Computed properties of Rb2CdCl2Br2 (I4/mmm)

The starting structure is a calculated one, made by putting other elements into a structure from the Materials Project or the Crystallography Open Database and relaxing it with the learned potential PET-OMat.

HSE06: hybrid DFT (our DFT code), gave the structure
r2SCAN: meta-GGA DFT (our DFT code), relaxed for itself
PET-OMAD-S: machine-learned potential, relaxed for itself
r2SCAN+D4: meta-GGA DFT (our DFT code), relaxed for itself

Computing times, on virtual CPUs of a shared Intel Xeon server
Method | k-points | One run
HSE06 (our DFT code) | 5×5×5 | 1.7 min on 4 CPUs
HSE06 (VASP) | 3×3×3 | not given
r2SCAN (our DFT code) | 5×5×5 | 75 s on 1 CPU
r2SCAN+D4 (our DFT code) | 5×5×5 | 33 s on 1 CPU
PET-OMAD-S | n/a | under 1 s on 1 CPU
One run is the wall time to compute the 7-atom cell from scratch, at fixed geometry with those k-points, plus any analysis of its bands, orbitals and charges, which differs between methods. Semilocal runs correct the energies, forces and stresses of HSE06 (VASP) for a coarse k-mesh, and a single run's time leaves them out.

The formation energy's elemental references include the Br2 molecule.

{"space_group": "I4/mmm (No. 139)", "abc_angstrom": [5.293, 5.293, 17.051], "angles": [90, 90, 90], "sites": [["Cl", "4c", 0, 0.5, 0], ["Br", "4e", 0, 0, 0.1603], ["Rb", "4e", 0, 0, 0.3647], ["Cd", "2a", 0, 0, 0]]}

Cd has 2 Br at 2.73 and 4 Cl at 2.65 Å.

Property | Method and value
Band gap (eV) | HSE06 gives 4.05, r2SCAN gives 3.45, r2SCAN+D4 gives 3.47
Formation energy (eV/atom) | HSE06 gives −1.674, r2SCAN gives −1.828, PET-OMAD-S gives −1.574, r2SCAN+D4 gives −1.860
Volume per atom (Å³) | HSE06 gives 34.12, r2SCAN gives 33.39, PET-OMAD-S gives 32.56, r2SCAN+D4 gives 32.94
Bulk modulus (GPa) | PET-OMAD-S gives 19
Harmonic-mean electron mass (m_e) | r2SCAN gives 0.463, r2SCAN+D4 gives 0.461
Shear modulus (GPa) | PET-OMAD-S gives 7
Debye temperature from elasticity (K) | PET-OMAD-S gives 146

In HSE06 the gap is indirect; the conduction edge is mainly Cd s.

At 0 K, PBEsol in our DFT code finds no imaginary vibration at the zone centre.